ZrV3Ru4 (P4/mmm)

This crystal was built from ScV3Ru4 (P4/mmm) by replacing Sc by Zr.

The geometry is from PBEsol (our DFT code, 420 eV cutoff) under symmetry constraints. Values from the hybrid HSE06 (our DFT code), the machine-learned potential MACE-MPA-0 and r2SCAN (VASP) follow a separate relaxation.

Computing times, on virtual CPUs of a shared AMD EPYC server
Method | k-points | One run
PBEsol (our DFT code) | 9×9×7 | 75 s on 1 CPU
r2SCAN (VASP) | 9×9×7 | not given
OFR2 (VASP) | 9×9×7 | not given
HSEsol (our DFT code) | 7×7×6 | 58 s on 8 CPUs
HSE06 (our DFT code) | 7×7×6 | 57 s on 8 CPUs
MACE-MPA-0 | n/a | under 1 s on 1 CPU
PBEsol+DMFT (w2dynamics) | 10×10×6 | not given
One run is the wall time to compute the 8-atom cell from scratch, at fixed geometry with those k-points, plus any analysis of its bands, orbitals and charges, which differs between methods. DMFT's k-points and times are for primitive cells, which can have fewer atoms, and one run covers its bands and all the iterations of its loop.

HSE06 tends to make a metal's bands too wide and its moments too large, so a GGA is often nearer to measurement. The density of states is a broadened average over interpolated bands, and can be 20% or more from the value at the Fermi level itself. Bulk ZrV3Ru4 was computed with parallel spins. At its relaxed geometry under PBEsol, one antiparallel start ends about 50 meV per magnetic atom higher, and no other order was tried.

{"space_group": "P4/mmm (No. 123)", "abc_angstrom": [4.247, 4.247, 6.268], "angles": [90, 90, 90], "sites": [["Zr", "1a", 0, 0, 0], ["V", "1b", 0, 0, 0.5], ["V", "1c", 0.5, 0.5, 0], ["V", "1d", 0.5, 0.5, 0.5], ["Ru", "4i", 0, 0.5, 0.2717]]}

Property | PBEsol | HSE06 | MACE-MPA-0 | r2SCAN
Formation energy (eV/atom) | −0.254 | n/a | −0.270 | n/a
Spin moment per atom (μB) | 0.23 | 0.38 | n/a | 0.34
Volume per atom (Å³) | 14.13 | n/a | 14.80 | n/a
Bulk modulus (GPa) | 236 | n/a | 166 | n/a
Density of states at E_F (states/eV per atom) | 1.16 | 0.30 | n/a | 0.65
Shear modulus (GPa) | 69 | n/a | 48 | n/a

It has no band gap in PBEsol, and the states at the Fermi level are mainly V d and Ru d. It has none in HSEsol or HSE06 either. Dynamical mean-field theory (PBEsol+DMFT in w2dynamics; U = 4.7 eV and J = 0.62 eV on Ru d; U = 4.9 eV and J = 0.64 eV on V d) describes the paramagnet at 600 K. Such results depend on U and J. The paramagnet is a metal whose quasiparticles are damped, so its mass enhancement is rough. It has a mass enhancement of 1.5 and unscreened d moments of up to 1.0 μB.

At 0 K, PBEsol finds no imaginary vibration at the zone centre, though MACE-MPA-0 finds it unstable, with imaginary vibration in a supercell of 64 atoms (down to 64i cm⁻¹).